Trigonal ScGa4BN6 from first principles

ScGa4BN6 was built from InGa4BN6 (P3m1; itself made from GaN by substitution) by replacing In by Sc.

How was it computed?
Structure relaxed by PBEsol in the program VASP. Relaxed separately: the machine-learned potential MACE-MPA-0.

Computing times, on virtual CPUs of a shared server
Method | k-points | One run
PBEsol (VASP) | 9×9×2 | 2.5 min on 1 CPU
MACE-MPA-0 | n/a | under 1 s on 1 CPU
One run is the wall time to compute the 12-atom cell from scratch, at fixed geometry with those k-points, plus any analysis of its bands, orbitals and charges, which differs between methods.

A machine-learned potential finds that this structure, once disturbed, distorts and gains at least 152 meV per atom.

Where are the atoms?
Trigonal, P3m1 (No. 156), with a = 3.141 Å, c = 15.378 Å
B 1a (0, 0, 0.3492)
N 1b (1/3, 2/3, 0.3169), 1a (0, 0, 0.1238), 1b (1/3, 2/3, 0.6159), 1a (0, 0, 0.4476), 1b (1/3, 2/3, 0.9553), 1a (0, 0, 0.7856)
Ga 1b (1/3, 2/3, 0.4895), 1a (0, 0, 0.6594), 1b (1/3, 2/3, 0.8291), 1a (0, 0, 0.9988)
Sc 1b (1/3, 2/3, 0.1790)

Sc has 4 N at 2.00 to 2.12 Å; Ga has 4 N at 1.92 to 1.94 Å; B has 4 N at 1.51 to 1.88 Å.

What does the calculation predict?
Property | Method and value
Band gap (eV) | PBEsol gives 2.22
Formation energy (eV/atom) | PBEsol gives −0.675, MACE-MPA-0 gives −0.591
Volume per atom (Å³) | PBEsol gives 10.95, MACE-MPA-0 gives 11.17
Harmonic-mean electron mass (m_e) | PBEsol gives 0.239
Harmonic-mean hole mass (m_e) | PBEsol gives 0.71

In PBEsol the gap is nearly direct; the valence edge is mainly N p; the conduction edge is mainly N s and Ga s.

What is known of its stability?
At 0 K, MACE-MPA-0 finds it unstable, with imaginary vibration at the zone centre (down to 92i cm⁻¹).